Relaxed structures: TiIn

Films of TiIn with (11-20) faces were cut to different thicknesses. Each has the bulk's composition, and bare surfaces. The in-plane lattice was held at the bulk's, and all atoms relaxed.

The (11-20) surface of TiIn (P-6m2), 4.6 Å film, spin-polarized, relaxed in PBE (Quantum ESPRESSO):
6
Lattice="4.8499 0 0 0 5.3626 0 0 0 16.0988" pbc="T T F"
In 2.425 0.931 6.421
Ti 0 2.539 6.792
Ti 0 0.076 8.049
In 2.425 3.708 8.049
Ti 0 2.539 9.307
In 2.425 0.931 9.678

The (11-20) surface of TiIn (P-6m2), 7.7 Å film, spin-polarized, relaxed in PBE (Quantum ESPRESSO):
10
Lattice="4.8499 0 0 0 5.3626 0 0 0 19.1976" pbc="T T F"
In 2.425 0.886 6.453
Ti 0 2.474 6.893
In 2.425 3.685 8.003
Ti 0 0.072 8.175
In 2.425 1.005 9.599
Ti 0 2.636 9.599
Ti 0 0.072 11.022
In 2.425 3.685 11.195
Ti 0 2.474 12.305
In 2.425 0.886 12.745

The (11-20) surface of TiIn (P-6m2), 9.3 Å film, spin-polarized, relaxed in PBE (Quantum ESPRESSO):
12
Lattice="4.8499 0 0 0 5.3626 0 0 0 20.747" pbc="T T F"
In 2.425 0.885 6.475
Ti 0 2.431 6.908
In 2.425 3.67 7.922
Ti 0 0.055 8.236
In 2.425 0.995 9.621
Ti 0 2.69 9.583
In 2.425 3.676 11.126
Ti 0 0.008 11.164
Ti 0 2.736 12.511
In 2.425 0.988 12.825
Ti 0 5.112 13.839
In 2.425 3.567 14.272
